Relaxed structures: PtHgPb4

Films of PtHgPb4 with (100) faces were cut to different thicknesses. Each has the bulk's composition, and bare surfaces. The in-plane lattice was held at the bulk's, and all atoms relaxed.

PtHgPb4 (I422), relaxed in PBE (VASP):
{"group": "I422", "cell": {"a": 7.567, "c": 5.691}, "sites": [["Hg", "2a", 0, 0, 0], ["Pb", "8j", 0.1588, 0.3412, 0.75], ["Pt", "2b", 0, 0, 0.5]]}

The (100) surface of PtHgPb4 (I422), 7.6 Å film, relaxed in PBE (VASP):
12
Lattice="7.5669 0 0 0 5.6911 0 0 0 19.1764" pbc="T T F"
Pb 1.395 1.027 6.886
Hg 3.783 2.846 6.916
Pb 6.171 4.664 6.886
Pt 3.783 0 7.989
Pb 6.242 1.663 8.848
Pb 1.325 4.028 8.848
Pb 2.459 1.182 10.329
Pb 5.108 4.509 10.329
Pt 0 2.846 11.187
Hg 0 0 12.261
Pb 5.179 1.818 12.29
Pb 2.388 3.873 12.29

The (100) surface of PtHgPb4 (I422), 11.3 Å film, relaxed in PBE (VASP):
18
Lattice="7.5669 0 0 0 5.6911 0 0 0 22.9555" pbc="T T F"
Pb 1.435 1.022 6.757
Pb 6.132 4.669 6.757
Hg 3.783 2.846 7.147
Pt 3.783 0 8.044
Pb 6.374 1.59 8.843
Pb 1.192 4.101 8.843
Pb 2.597 1.458 10.253
Pb 4.97 4.233 10.253
Hg 0 0 11.478
Pt 0 2.846 11.478
Pb 4.97 1.458 12.702
Pb 2.597 4.233 12.702
Pb 1.192 1.59 14.112
Pb 6.374 4.101 14.112
Pt 3.783 0 14.912
Hg 3.783 2.846 15.808
Pb 6.132 1.022 16.199
Pb 1.435 4.669 16.199

The (100) surface of PtHgPb4 (I422), 15.1 Å film, relaxed in PBE (VASP):
24
Lattice="7.5669 0 0 0 5.6911 0 0 0 26.7346" pbc="T T F"
Pb 1.441 0.992 6.75
Pb 6.126 4.699 6.75
Hg 3.783 2.846 7.14
Pt 3.783 0 8.081
Pb 6.36 1.579 8.851
Pb 1.207 4.112 8.851
Pb 2.592 1.475 10.288
Pb 4.974 4.216 10.288
Hg 0 0 11.381
Pt 0 2.846 11.581
Pb 4.933 1.397 12.722
Pb 2.633 4.294 12.722
Pb 1.15 1.448 14.013
Pb 6.417 4.243 14.013
Pt 3.783 0 15.153
Hg 3.783 2.846 15.353
Pb 6.376 1.37 16.446
Pb 1.191 4.321 16.446
Pb 2.576 1.267 17.884
Pb 4.991 4.424 17.884
Pt 0 2.846 18.654
Hg 0 0 19.595
Pb 5.225 1.854 19.985
Pb 2.342 3.837 19.985
